Relaxed structures: La16Sb4Se11S

A second S atom was put on Se sites at different distances from the first, in S-doped La4SbSe3. All runs used one cell of 32 atoms, in which the atoms and the lattice relaxed.

La16Sb4Se11S (Fmm2), relaxed in r2SCAN:
{"group": "Fmm2", "cell": {"a": 12.45, "b": 17.585, "c": 17.574}, "sites": [["La", "8b", 0.25, 0.25, 0.2547], ["La", "8b", 0.25, 0.25, 0.4952], ["La", "8c", 0, 0.1216, 0.3722], ["La", "8c", 0, 0.122, 0.1282], ["La", "8c", 0, 0.1249, 0.6253], ["La", "8c", 0, 0.125, 0.8749], ["La", "8d", 0.244, 0, 0.2548], ["La", "8d", 0.2497, 0, 0.4951], ["S", "4a", 0, 0, 0.2512], ["Sb", "16e", 0.25, 0.125, 0.6249], ["Se", "4a", 0, 0, 0.4991], ["Se", "4a", 0, 0, 0.7514], ["Se", "4a", 0, 0, 0.9989], ["Se", "8c", 0, 0.2497, 0.4985], ["Se", "8c", 0, 0.2498, 0.2514], ["Se", "16e", 0.2499, 0.125, 0.8749]]}

La16Sb4Se11S (Fmm2), relaxed in PBEsol:
{"group": "Fmm2", "cell": {"a": 12.264, "b": 17.323, "c": 17.317}, "sites": [["La", "8b", 0.25, 0.25, 0.2553], ["La", "8b", 0.25, 0.25, 0.4945], ["La", "8c", 0, 0.122, 0.3723], ["La", "8c", 0, 0.122, 0.1282], ["La", "8c", 0, 0.1249, 0.6253], ["La", "8c", 0, 0.125, 0.8749], ["La", "8d", 0.2441, 0, 0.2553], ["La", "8d", 0.2498, 0, 0.4945], ["S", "4a", 0, 0, 0.2511], ["Sb", "16e", 0.25, 0.1251, 0.6248], ["Se", "4a", 0, 0, 0.4993], ["Se", "4a", 0, 0, 0.751], ["Se", "4a", 0, 0, 0.9992], ["Se", "8c", 0, 0.2498, 0.251], ["Se", "8c", 0, 0.2498, 0.499], ["Se", "16e", 0.2499, 0.125, 0.8749]]}

La8Sb2Se5S (Fmmm), close pair, relaxed in r2SCAN:
{"group": "Fmmm", "cell": {"a": 12.426, "b": 17.531, "c": 17.56}, "sites": [["La", "8i", 0, 0, 0.1186], ["La", "8i", 0, 0, 0.375], ["La", "16k", 0.25, 0.1204, 0.25], ["La", "16m", 0, 0.2471, 0.1219], ["La", "16o", 0.2437, 0.12, 0], ["S", "8h", 0, 0.124, 0], ["Sb", "16j", 0.25, 0.25, 0.125], ["Se", "8h", 0, 0.1237, 0.5], ["Se", "16m", 0, 0.1234, 0.2495], ["Se", "16n", 0.2498, 0, 0.3748]]}

La8Sb2Se5S (Fmmm), close pair, relaxed in PBEsol:
{"group": "Fmmm", "cell": {"a": 12.242, "b": 17.277, "c": 17.297}, "sites": [["La", "8i", 0, 0, 0.1194], ["La", "8i", 0, 0, 0.375], ["La", "16k", 0.25, 0.1196, 0.25], ["La", "16m", 0, 0.2469, 0.1219], ["La", "16o", 0.2439, 0.1196, 0], ["S", "8h", 0, 0.1238, 0], ["Sb", "16j", 0.25, 0.25, 0.1252], ["Se", "8h", 0, 0.1241, 0.5], ["Se", "16m", 0, 0.124, 0.2498], ["Se", "16n", 0.2499, 0, 0.375]]}

La8Sb2Se5S (Cm), far pair, relaxed in r2SCAN:
{"group": "Cm", "cell": {"a": 17.539, "b": 12.426, "c": 12.407, "beta": 134.98}, "sites": [["La", "2a", 0, 0.5, 0], ["La", "2a", 0, 0, 0.5001], ["La", "2a", 0.0001, 0.5, 0.5001], ["La", "2a", 0.2494, 0.5, 0.9933], ["La", "2a", 0.2498, 0.5, 0.5057], ["La", "2a", 0.2502, 0, 0.4943], ["La", "2a", 0.2506, 0, 0.0067], ["La", "2a", 0.4999, 0.5, 0.9999], ["La", "4b", 0.0049, 0.2503, 0.75], ["La", "4b", 0.2452, 0.2562, 0.75], ["La", "4b", 0.2548, 0.2439, 0.25], ["La", "4b", 0.4952, 0.2497, 0.25], ["S", "2a", 0.2482, 0.5, 0.7494], ["S", "2a", 0.2518, 0, 0.2506], ["Sb", "4b", 0.25, 0.25, 0.5], ["Sb", "4b", 0.5, 0.2499, 0], ["Se", "2a", 0.0009, 0.5, 0.7497], ["Se", "2a", 0.0014, 0, 0.7503], ["Se", "2a", 0.2486, 0, 0.7505], ["Se", "2a", 0.2514, 0.5, 0.2495], ["Se", "2a", 0.4986, 0.5, 0.2498], ["Se", "2a", 0.4991, 0, 0.2503], ["Se", "4b", 0.25, 0.25, 0], ["Se", "4b", 0.5, 0.2503, 0.5]]}

La8Sb2Se5S (Cm), far pair, relaxed in PBEsol:
{"group": "Cm", "cell": {"a": 17.285, "b": 12.242, "c": 12.224, "beta": 134.99}, "sites": [["La", "2a", 0, 0.5, 0], ["La", "2a", 0, 0, 0.5], ["La", "2a", 0, 0.5, 0.5], ["La", "2a", 0.2495, 0.5, 0.9939], ["La", "2a", 0.2499, 0.5, 0.5058], ["La", "2a", 0.2501, 0, 0.4942], ["La", "2a", 0.2505, 0, 0.0061], ["La", "2a", 0.5, 0.5, 0], ["La", "4b", 0.0054, 0.2502, 0.75], ["La", "4b", 0.2446, 0.256, 0.75], ["La", "4b", 0.2554, 0.244, 0.25], ["La", "4b", 0.4946, 0.2498, 0.25], ["S", "2a", 0.2485, 0.5, 0.7496], ["S", "2a", 0.2515, 0, 0.2504], ["Sb", "4b", 0, 0.2501, 0], ["Sb", "4b", 0.25, 0.25, 0.5], ["Se", "2a", 0.0006, 0.5, 0.7497], ["Se", "2a", 0.001, 0, 0.7503], ["Se", "2a", 0.249, 0, 0.7503], ["Se", "2a", 0.251, 0.5, 0.2497], ["Se", "2a", 0.499, 0.5, 0.2497], ["Se", "2a", 0.4994, 0, 0.2503], ["Se", "4b", 0.25, 0.25, 0], ["Se", "4b", 0.5, 0.2502, 0.5]]}
